Relaxed structures: Cu3AsS3Se

In Cu3AsS3Se, one Cu atom in 12 (site 1 of 2) was replaced by Ag or Cd. All runs used one cell of 32 atoms, in which the atoms and the lattice relaxed.

Cu3AsS3Se (Cm), relaxed in r2SCAN+D3(BJ)-ATM:
{"group": "Cm", "cell": {"a": 7.538, "b": 7.475, "c": 6.477, "beta": 125.23}, "sites": [["As", "2a", 0.4863, 0, 0.0081], ["Cu", "2a", 0.4963, 0.5, 0.997], ["Cu", "4b", 0.0011, 0.2648, 0.5234], ["S", "2a", 0.3659, 0, 0.2572], ["S", "4b", 0.3663, 0.2467, 0.7559], ["Se", "2a", 0.3738, 0.5, 0.269]]}

Cu3AsS3Se (Cm), relaxed in HSE06:
{"group": "Cm", "cell": {"a": 7.641, "b": 7.566, "c": 6.521, "beta": 125.41}, "sites": [["As", "2a", 0.4875, 0, 0.0084], ["Cu", "2a", 0.4957, 0.5, 0.9975], ["Cu", "4b", 0.001, 0.265, 0.5232], ["S", "2a", 0.3699, 0, 0.2499], ["S", "4b", 0.3684, 0.238, 0.7611], ["Se", "2a", 0.3653, 0.5, 0.2655]]}

Cu3AsS3Se (Cm), relaxed in HSE12s:
{"group": "Cm", "cell": {"a": 7.667, "b": 7.606, "c": 6.523, "beta": 125.54}, "sites": [["As", "2a", 0.4868, 0, 0.0076], ["Cu", "2a", 0.496, 0.5, 0.9986], ["Cu", "4b", 0.0009, 0.2642, 0.5226], ["S", "2a", 0.3724, 0, 0.2481], ["S", "4b", 0.3697, 0.2348, 0.7635], ["Se", "2a", 0.3606, 0.5, 0.2634]]}

Ag substituting for Cu (site 1 of 2) in Cu3AsS3Se (Cm), 1 in 12, relaxed in r2SCAN:
32
Lattice="7.6422 0 0.0204 -3.7916 7.6046 5.2831 -3.7916 -7.6046 5.2831" pbc="T T T"
Ag 0.025 0 0.111
Cu 5.77 -2.031 2.559
Cu 2.071 -1.806 2.558
Cu 2.071 1.806 2.558
Cu 5.77 2.031 2.559
Se -1.791 0 3.834
S -1.81 -3.816 3.942
Se 2.031 -3.815 3.892
S 2.025 0 3.913
S -1.81 3.816 3.942
Se 2.031 3.815 3.892
As 0.165 0 5.24
As -3.658 -3.776 5.262
Cu 0.041 -3.792 5.306
Cu -3.77 0 5.257
As -3.658 3.776 5.262
Cu 0.041 3.792 5.306
S -3.704 -1.908 6.539
S -3.704 1.908 6.539
S 0.131 -5.725 6.56
S 0.123 -1.871 6.578
S 0.123 1.871 6.578
S 0.131 5.725 6.56
S -3.679 -5.481 6.714
S -3.679 5.481 6.714
Cu 2.028 -2.04 7.801
Cu -1.797 -1.825 7.778
Cu -1.797 1.825 7.778
Cu 2.028 2.04 7.801
Se -5.504 0 9.062
S -1.867 0 9.122
As -3.629 0 10.494

Ag substituting for Cu (site 1 of 2) in Cu3AsS3Se (Cm), 1 in 12, relaxed in PBEsol:
32
Lattice="7.5832 0 0.0171 -3.7646 7.5419 5.2588 -3.7646 -7.5419 5.2588" pbc="T T T"
Ag 0.03 0 0.08
Cu 2.048 -1.794 2.545
Cu 2.048 1.794 2.545
Cu 5.733 -2.013 2.55
Cu 5.733 2.013 2.55
Se -1.812 0 3.811
S -1.759 -3.786 3.905
Se 1.976 -3.784 3.857
S 2.044 0 3.878
S -1.759 3.786 3.905
Se 1.976 3.784 3.857
As -3.63 -3.755 5.233
Cu -3.745 0 5.242
As 0.166 0 5.22
As -3.63 3.755 5.233
Cu 0.037 -3.762 5.282
Cu 0.037 3.762 5.282
S -3.683 -1.869 6.524
S -3.683 1.869 6.524
S 0.126 -5.637 6.552
S 0.115 -1.896 6.566
S 0.115 1.896 6.566
S 0.126 5.637 6.552
S -3.657 -5.489 6.692
S -3.657 5.489 6.692
Cu -1.793 -1.812 7.738
Cu -1.793 1.812 7.738
Cu 2.011 -2.024 7.758
Cu 2.011 2.024 7.758
Se -5.482 0 9
S -1.826 0 9.058
As -3.597 0 10.456

Ag substituting for Cu (site 1 of 2) in Cu3AsS3Se (Cm), 1 in 12, relaxed in r2SCAN+D3(BJ)-ATM:
32
Lattice="7.6071 0 0.0197 -3.7747 7.5697 5.2577 -3.7747 -7.5697 5.2577" pbc="T T T"
Ag 0.026 0 0.115
Cu 5.742 -2.02 2.547
Cu 2.062 -1.796 2.545
Cu 2.062 1.796 2.545
Cu 5.742 2.02 2.547
Se -1.785 0 3.815
S -1.8 -3.798 3.922
Se 2.021 -3.797 3.87
S 2.017 0 3.895
S -1.8 3.798 3.922
Se 2.021 3.797 3.87
As -3.641 -3.76 5.236
Cu -3.752 0 5.233
As 0.164 0 5.215
As -3.641 3.76 5.236
Cu 0.042 -3.775 5.278
Cu 0.042 3.775 5.278
S 0.129 -5.698 6.528
S -3.688 -1.896 6.509
S 0.122 -1.864 6.547
S -3.688 1.896 6.509
S 0.122 1.864 6.547
S 0.129 5.698 6.528
S -3.663 -5.459 6.686
S -3.663 5.459 6.686
Cu -1.791 -1.817 7.74
Cu -1.791 1.817 7.74
Cu 2.018 -2.031 7.762
Cu 2.018 2.031 7.762
Se -5.484 0 9.016
S -1.854 0 9.079
As -3.613 0 10.442

Ag substituting for Cu (site 1 of 2) in Cu3AsS3Se (Cm), 1 in 12, relaxed in HSE06:
32
Lattice="7.7179 0 0.0237 -3.8269 7.6702 5.2681 -3.8269 -7.6702 5.2681" pbc="T T T"
Ag 0.048 0 0.111
Cu 5.831 -2.04 2.549
Cu 2.082 -1.815 2.548
Cu 2.082 1.815 2.548
Cu 5.831 2.04 2.549
Se -1.755 0 3.847
Se 2.11 -3.842 3.895
S 1.982 0 3.946
Se 2.11 3.842 3.895
S -1.885 -3.841 3.961
S -1.885 3.841 3.961
As -3.697 -3.8 5.245
Cu -3.804 0 5.247
As 0.16 0 5.227
As -3.697 3.8 5.245
Cu 0.052 -3.824 5.277
Cu 0.052 3.824 5.277
S 0.134 -5.851 6.512
S -3.733 -1.972 6.506
S 0.13 -1.815 6.531
S 0.13 1.815 6.531
S -3.733 1.972 6.506
S 0.134 5.851 6.512
S -3.714 -5.488 6.663
S -3.714 5.488 6.663
Cu 2.05 -2.055 7.786
Cu -1.811 -1.832 7.768
Cu -1.811 1.832 7.768
Cu 2.05 2.055 7.786
Se -5.52 0 9.063
S -1.909 0 9.157
As -3.667 0 10.472

Cd substituting for Cu (site 1 of 2) in Cu3AsS3Se (Cm), 1 in 12, relaxed in r2SCAN:
32
Lattice="7.6634 0 0.0119 -3.8082 7.6414 5.3212 -3.8082 -7.6414 5.3212" pbc="T T T"
As 3.98 0 0.032
Cu 5.787 -2.04 2.596
Cu 2.051 -1.835 2.607
Cu 2.051 1.835 2.607
Cu 5.787 2.04 2.596
Se 1.982 -3.85 3.92
Se -1.809 0 3.872
S 2.031 0 3.937
Se 1.982 3.85 3.92
S -1.779 -3.843 3.961
S -1.779 3.843 3.961
As -3.673 -3.783 5.256
As 0.165 0 5.288
Cu 3.873 0 5.306
As -3.673 3.783 5.256
Cu 0.027 -3.809 5.365
Cu 0.027 3.809 5.365
S -3.717 -1.922 6.573
S 0.121 -1.906 6.624
S -3.717 1.922 6.573
S 0.121 1.906 6.624
S 0.105 -5.676 6.669
S 0.105 5.676 6.669
S -3.711 -5.544 6.757
S -3.711 5.544 6.757
Cu 2.036 -2.074 7.824
Cu -1.805 -1.859 7.809
Cu -1.805 1.859 7.809
Cu 2.036 2.074 7.824
Se -5.463 0 9.074
S -1.908 0 9.122
Cd -7.559 0 10.636

Cd substituting for Cu (site 1 of 2) in Cu3AsS3Se (Cm), 1 in 12, relaxed in PBEsol:
32
Lattice="7.6125 0 0.0107 -3.7837 7.582 5.283 -3.7837 -7.582 5.283" pbc="T T T"
As 3.958 0 0.039
S 0.094 -2.057 1.439
S 0.094 2.057 1.439
Cu 5.752 -2.02 2.577
Cu 2.031 -1.819 2.586
Cu 2.031 1.819 2.586
Cu 5.752 2.02 2.577
Se -1.823 0 3.839
S -1.73 -3.813 3.911
Se 1.934 -3.818 3.878
S 2.046 0 3.895
S -1.73 3.813 3.911
Se 1.934 3.818 3.878
As -3.647 -3.756 5.208
As -3.647 3.756 5.208
Cu 0.024 -3.778 5.327
Cu -3.768 0 5.263
As 0.167 0 5.254
Cu 0.024 3.778 5.327
S -3.696 -1.883 6.537
S -3.696 1.883 6.537
S 0.102 -5.611 6.637
S 0.115 -1.919 6.599
S 0.115 1.919 6.599
S 0.102 5.611 6.637
Cu 2.026 -2.058 7.764
Cu -1.802 -1.847 7.754
Cu -1.802 1.847 7.754
Cu 2.026 2.058 7.764
Se -5.431 0 8.992
S -1.886 0 9.04
Cd -7.508 0 10.55

Cd substituting for Cu (site 1 of 2) in Cu3AsS3Se (Cm), 1 in 12, relaxed in r2SCAN+D3(BJ)-ATM:
32
Lattice="7.6331 0 0.014 -3.7916 7.6032 5.2942 -3.7916 -7.6032 5.2942" pbc="T T T"
As 3.961 0 0.034
Cu 5.765 -2.03 2.584
Cu 2.043 -1.823 2.593
Cu 2.043 1.823 2.593
Cu 5.765 2.03 2.584
S -1.771 -3.824 3.943
Se 1.977 -3.831 3.901
Se -1.801 0 3.852
S 2.024 0 3.921
S -1.771 3.824 3.943
Se 1.977 3.831 3.901
As -3.657 -3.763 5.227
As -3.657 3.763 5.227
Cu 0.03 -3.788 5.338
Cu -3.772 0 5.269
As 0.165 0 5.26
Cu 0.03 3.788 5.338
S -3.7 -1.911 6.541
S -3.7 1.911 6.541
S 0.108 -5.653 6.634
S 0.122 -1.891 6.592
S 0.122 1.891 6.592
S 0.108 5.653 6.634
S -3.693 -5.513 6.724
S -3.693 5.513 6.724
Cu 2.029 -2.065 7.785
Cu -1.797 -1.847 7.77
Cu -1.797 1.847 7.77
Cu 2.029 2.065 7.785
Se -5.439 0 9.026
S -1.9 0 9.082
Cd -7.526 0 10.585

Cd substituting for Cu (site 1 of 2) in Cu3AsS3Se (Cm), 1 in 12, relaxed in HSE06:
32
Lattice="7.7181 0 0.0211 -3.829 7.6914 5.3241 -3.829 -7.6914 5.3241" pbc="T T T"
As 3.994 0 0.039
Cu 5.837 -2.063 2.613
Cu 2.072 -1.851 2.622
Cu 2.072 1.851 2.622
Cu 5.837 2.063 2.613
Se -1.757 0 3.893
S -1.867 -3.878 4.009
Se 2.073 -3.885 3.952
S 1.985 0 3.984
S -1.867 3.878 4.009
Se 2.073 3.885 3.952
As -3.7 -3.815 5.27
Cu -3.805 0 5.297
As 0.162 0 5.285
As -3.7 3.815 5.27
Cu 0.037 -3.855 5.369
Cu 0.037 3.855 5.369
S -3.732 -1.999 6.565
S 0.132 -1.847 6.565
S 0.132 1.847 6.565
S -3.732 1.999 6.565
S 0.123 -5.755 6.669
S -3.722 -5.545 6.725
S -3.722 5.545 6.725
S 0.123 5.755 6.669
Cu 2.043 -2.074 7.836
Cu -1.795 -1.854 7.812
Cu -1.795 1.854 7.812
Cu 2.043 2.074 7.836
Se -5.504 0 9.088
S -1.909 0 9.172
Cd -7.599 0 10.631

Cd substituting for Cu (site 1 of 2) in Cu3AsS3Se (Cm), 1 in 12, relaxed in HSE12s:
32
Lattice="7.7511 0 0.0253 -3.8425 7.7034 5.3247 -3.8425 -7.7034 5.3247" pbc="T T T"
As 4 0 0.035
S 3.977 -1.904 1.342
S 3.977 1.904 1.342
Cu 5.867 -2.066 2.621
Cu 2.087 -1.859 2.626
Cu 2.087 1.859 2.626
Cu 5.867 2.066 2.621
Se -1.74 0 3.902
S -1.895 -3.887 4.026
Se 2.112 -3.894 3.97
S 1.967 0 4.002
S -1.895 3.887 4.026
Se 2.112 3.894 3.97
As -3.714 -3.823 5.273
Cu -3.818 0 5.293
As 0.162 0 5.282
As -3.714 3.823 5.273
Cu 0.043 -3.872 5.375
Cu 0.043 3.872 5.375
S 0.134 -1.822 6.549
S 0.134 1.822 6.549
S -3.743 -2.032 6.559
S -3.743 2.032 6.559
S -3.73 -5.539 6.705
S -3.73 5.539 6.705
Cu 2.047 -2.07 7.838
Cu -1.795 -1.853 7.817
Cu -1.795 1.853 7.817
Cu 2.047 2.07 7.838
Se -5.535 0 9.093
S -1.92 0 9.199
Cd -7.63 0 10.626
